Relaxed structures: Mo3Si

The amount of Cd in Mo3Si was varied, by putting it in place of one Si atom in cells of 32 and 16 atoms. In each cell the atoms and the lattice relaxed.

Cd substituting for Si in Mo3Si (Pm-3n), 12.5% Cd, relaxed in r2SCAN:
{"group": "Im-3", "cell": {"a": 9.815}, "sites": [["Cd", "2a", 0, 0, 0], ["Mo", "24g", 0, 0.2501, 0.3748], ["Mo", "24g", 0, 0.256, 0.1268], ["Si", "6b", 0, 0, 0.5], ["Si", "8c", 0.25, 0.25, 0.25]]}

Cd substituting for Si in Mo3Si (Pm-3n), 12.5% Cd, relaxed in PBEsol:
{"group": "Im-3", "cell": {"a": 9.766}, "sites": [["Cd", "2a", 0, 0, 0], ["Mo", "24g", 0, 0.2501, 0.3749], ["Mo", "24g", 0, 0.2559, 0.1267], ["Si", "6b", 0, 0, 0.5], ["Si", "8c", 0.25, 0.25, 0.25]]}

Cd substituting for Si in Mo3Si (Pm-3n), 12.5% Cd, relaxed in HSE06:
{"group": "Im-3", "cell": {"a": 9.767}, "sites": [["Cd", "2a", 0, 0, 0], ["Mo", "24g", 0, 0.2502, 0.3747], ["Mo", "24g", 0, 0.256, 0.1271], ["Si", "6b", 0, 0, 0.5], ["Si", "8c", 0.25, 0.25, 0.25]]}

Cd substituting for Si in Mo3Si (Pm-3n), 25% Cd, relaxed in r2SCAN:
{"group": "Fm-3", "cell": {"a": 9.86}, "sites": [["Cd", "4a", 0, 0, 0], ["Mo", "48h", 0, 0.1269, 0.255], ["Si", "4b", 0, 0, 0.5], ["Si", "8c", 0.25, 0.25, 0.25]]}

Cd substituting for Si in Mo3Si (Pm-3n), 25% Cd, relaxed in PBEsol:
{"group": "Fm-3", "cell": {"a": 9.809}, "sites": [["Cd", "4a", 0, 0, 0], ["Mo", "48h", 0, 0.1267, 0.2547], ["Si", "4b", 0, 0, 0.5], ["Si", "8c", 0.25, 0.25, 0.25]]}

Cd substituting for Si in Mo3Si (Pm-3n), 25% Cd, relaxed in HSE06:
{"group": "Fm-3", "cell": {"a": 9.813}, "sites": [["Cd", "4a", 0, 0, 0], ["Mo", "48h", 0, 0.127, 0.255], ["Si", "4b", 0, 0, 0.5], ["Si", "8c", 0.25, 0.25, 0.25]]}
